Relaxed structures: Y2Cu2GeSn

One point defect at a time was put into Y2Cu2GeSn: Cu vacancy (7-fold site); Y vacancy (site 1 of 2); Sn vacancy. The perfect cell has 24 atoms. Its lattice was held, and the atoms relaxed.

Y2Cu2GeSn (P3m1), relaxed in PBEsol:
{"group": "P3m1", "cell": {"a": 4.357, "c": 7.125}, "sites": [["Cu", "1a", 0, 0, 0.1971], ["Cu", "1b", "1/3", "2/3", 0.6747], ["Ge", "1b", "1/3", "2/3", 0.2694], ["Sn", "1a", 0, 0, 0.7636], ["Y", "1c", "2/3", "1/3", 0.0014], ["Y", "1c", "2/3", "1/3", 0.4839]]}

A neutral Cu vacancy (7-fold site) in Y2Cu2GeSn (P3m1), 24-atom cell, relaxed in r2SCAN:
23
Lattice="-4.3839 0 -7.2692 4.3839 0 -7.2692 4.3839 -7.5931 0" pbc="T T T"
Y 0.025 -0.041 -14.53
Y 4.471 -7.516 -11.007
Y 2.192 -3.819 -11.003
Cu 2.192 -6.319 -9.6
Cu 0.005 -2.535 -9.644
Cu 4.378 -2.535 -9.644
Sn -2.192 -1.272 -9.071
Sn -0.046 -5.081 -8.974
Sn 4.43 -5.081 -8.974
Sn 2.192 -1.219 -9.016
Y 2.192 -3.772 -7.289
Y -0.025 -0.041 -7.261
Y -2.192 -3.741 -7.243
Cu -0.011 -5.067 -5.879
Cu 4.395 -5.067 -5.879
Cu 2.192 -1.257 -5.774
Cu -2.192 -1.267 -5.748
Ge 2.192 -6.322 -5.436
Ge 6.576 -6.34 -5.305
Ge 0.017 -2.529 -5.268
Ge 4.366 -2.529 -5.268
Y 4.297 -7.516 -3.738
Y 2.192 -3.924 -3.742

A neutral Cu vacancy (7-fold site) in Y2Cu2GeSn (P3m1), 24-atom cell, relaxed in PBEsol:
23
Lattice="-4.3569 0 -7.1252 4.3569 0 -7.1252 4.3569 -7.5464 0" pbc="T T T"
Y 0.032 -0.051 -14.241
Y 4.438 -7.468 -10.795
Y 2.178 -3.799 -10.786
Cu 0.009 -2.522 -9.451
Cu 4.348 -2.522 -9.451
Cu 2.178 -6.275 -9.407
Sn -2.178 -1.263 -8.909
Sn -0.057 -5.057 -8.788
Sn 4.414 -5.057 -8.788
Sn 2.178 -1.196 -8.84
Y -2.178 -3.702 -7.096
Y 2.178 -3.742 -7.145
Y -0.032 -0.051 -7.116
Cu -0.011 -5.037 -5.77
Cu 4.368 -5.037 -5.77
Cu 2.178 -1.249 -5.658
Cu -2.178 -1.258 -5.616
Ge 2.178 -6.281 -5.333
Ge 6.535 -6.3 -5.203
Ge 0.02 -2.515 -5.159
Ge 4.337 -2.515 -5.159
Y 4.276 -7.468 -3.67
Y 2.178 -3.901 -3.671

A neutral Y vacancy (site 1 of 2) in Y2Cu2GeSn (P3m1), 24-atom cell, relaxed in r2SCAN:
23
Lattice="-4.3839 0 -7.2692 4.3839 0 -7.2692 4.3839 -7.5931 0" pbc="T T T"
Y 0 -0.077 -11.159
Y 2.144 -3.718 -11.027
Cu 2.208 -6.318 -9.744
Cu 4.384 -2.558 -9.618
Cu 0 -2.526 -9.35
Sn 4.384 -5.081 -9.081
Sn 0 -5.222 -8.887
Sn -2.315 -1.177 -8.845
Sn 2.315 -1.177 -8.845
Y 4.384 -7.556 -7.258
Y 2.208 -3.83 -7.259
Y 6.56 -3.83 -7.259
Cu 0 -5.129 -5.857
Cu -2.254 -1.23 -5.932
Cu 2.254 -1.23 -5.932
Cu 4.384 -5.059 -5.686
Ge 0 -2.552 -5.384
Ge 4.384 -2.545 -5.431
Ge 2.202 -6.311 -5.284
Ge 6.566 -6.311 -5.284
Y 2.24 -3.718 -3.757
Y 0 -0.051 -3.776
Cu 2.176 -6.318 -2.475

A neutral Y vacancy (site 1 of 2) in Y2Cu2GeSn (P3m1), 24-atom cell, relaxed in PBEsol:
23
Lattice="-4.3569 0 -7.1252 4.3569 0 -7.1252 4.3569 -7.5464 0" pbc="T T T"
Y 0 -0.088 -10.931
Y 2.098 -3.696 -10.803
Cu 2.202 -6.28 -9.549
Cu 4.357 -2.547 -9.51
Cu 0 -2.508 -9.109
Sn 4.357 -5.039 -8.897
Sn 0 -5.219 -8.688
Sn -2.333 -1.164 -8.656
Sn 2.333 -1.164 -8.656
Y 4.357 -7.52 -7.132
Y 2.18 -3.803 -7.121
Y 6.534 -3.803 -7.121
Cu -2.227 -1.226 -5.791
Cu 2.227 -1.226 -5.791
Cu 0 -5.092 -5.709
Cu 4.357 -5.025 -5.632
Ge 4.357 -2.519 -5.366
Ge 0 -2.542 -5.252
Ge 2.184 -6.27 -5.186
Ge 6.529 -6.27 -5.186
Y 2.259 -3.696 -3.678
Y 0 -0.033 -3.713
Cu 2.155 -6.28 -2.424

A neutral Sn vacancy in Y2Cu2GeSn (P3m1), 24-atom cell, relaxed in r2SCAN:
23
Lattice="-4.3839 0 -7.2692 4.3839 0 -7.2692 4.3839 -7.5931 0" pbc="T T T"
Y 4.384 -7.557 -11.029
Y 2.322 -3.786 -11.01
Cu 0 -2.543 -9.736
Cu 2.185 -6.327 -9.592
Cu 6.583 -6.327 -9.592
Cu 4.384 -2.544 -9.384
Sn 0 -5.027 -8.999
Sn -2.145 -1.275 -8.962
Sn 2.145 -1.275 -8.962
Y 0 -7.58 -7.265
Y 4.384 -7.396 -7.301
Y 2.356 -3.897 -7.33
Y 6.411 -3.897 -7.33
Cu 0 -5.01 -5.941
Cu -2.157 -1.286 -5.912
Cu 2.157 -1.286 -5.912
Cu 4.384 -5.057 -5.515
Ge 0 -2.527 -5.444
Ge 2.191 -6.321 -5.341
Ge 6.577 -6.321 -5.341
Ge 4.384 -2.533 -5.276
Y 0 -0.089 -3.758
Y 2.062 -3.786 -3.74

A neutral Sn vacancy in Y2Cu2GeSn (P3m1), 24-atom cell, relaxed in PBEsol:
23
Lattice="-4.3569 0 -7.1252 4.3569 0 -7.1252 4.3569 -7.5464 0" pbc="T T T"
Y 4.357 -7.511 -10.814
Y 2.331 -3.751 -10.794
Cu 0 -2.53 -9.571
Cu 2.182 -6.285 -9.42
Cu 6.532 -6.285 -9.42
Cu 4.357 -2.537 -9.143
Sn 0 -4.994 -8.86
Sn -2.121 -1.269 -8.78
Sn 2.121 -1.269 -8.78
Y 4.357 -7.327 -7.157
Y 2.338 -3.886 -7.186
Y 6.375 -3.886 -7.186
Y 0 -7.523 -7.132
Cu 0 -4.983 -5.819
Cu -2.145 -1.276 -5.805
Cu 2.145 -1.276 -5.805
Ge 0 -2.509 -5.381
Cu 4.357 -5.023 -5.275
Ge 2.172 -6.288 -5.235
Ge 6.542 -6.288 -5.235
Ge 4.357 -2.509 -5.182
Y 2.026 -3.751 -3.669
Y 0 -0.116 -3.682
